Computed properties of CdSc4Te7 (P-3m1)

This crystal was derived from GeSb4Te7 (P-3m1) by replacing Sb by Sc, then replacing Ge by Cd.

How was it computed?
Structure relaxed by rev-vdW-DF2 in the program Quantum ESPRESSO. Also run on that structure: the hybrid PBE0 (VASP) and r2SCAN (VASP).

Computing times, on virtual CPUs of a shared server
Method | k-points | One run
rev-vdW-DF2 (Quantum ESPRESSO) | 7×7×1 | 9.8 min on 8 CPUs
r2SCAN (VASP) | 7×7×1 | not given
PBE0 (VASP) | 4×4×1 | not given
One run is the wall time to compute the 12-atom cell from scratch, at fixed geometry with those k-points, plus any analysis of its bands, orbitals and charges, which differs between methods.

The PBE0 k-mesh misses a band edge, which was reached by a step of 0.11 eV along the rev-vdW-DF2 bands. Spin-orbit coupling is left out of the properties listed below, though the crystal holds Te.

Where are the atoms?
The crystal is trigonal (P-3m1). Its primitive cell in extended XYZ format, in Å:
12
Lattice="2.0733 -3.5911 0 2.0733 3.5911 0 0 0 23.8314" pbc="T T T"
Cd 0 0 11.916
Sc 2.073 1.197 21.946
Sc 2.073 -1.197 8.184
Sc 2.073 -1.197 1.886
Sc 2.073 1.197 15.647
Te 2.073 -1.197 20.423
Te 2.073 1.197 3.409
Te 0 0 17.156
Te 2.073 1.197 10.087
Te 2.073 -1.197 13.745
Te 0 0 0
Te 0 0 6.676

Sc has 6 Te at 2.83 to 3.06 Å; Cd has 6 Te at 3.01 Å.

What does the calculation predict?
Band gap (eV): rev-vdW-DF2 gives 0.29, PBE0 gives 1.54, r2SCAN gives 0.54
Formation energy (eV/atom): rev-vdW-DF2 gives −1.061
Volume per atom (Å³): rev-vdW-DF2 gives 29.57
Harmonic-mean electron mass (m_e): r2SCAN gives 2.253
Harmonic-mean hole mass (m_e): r2SCAN gives 0.29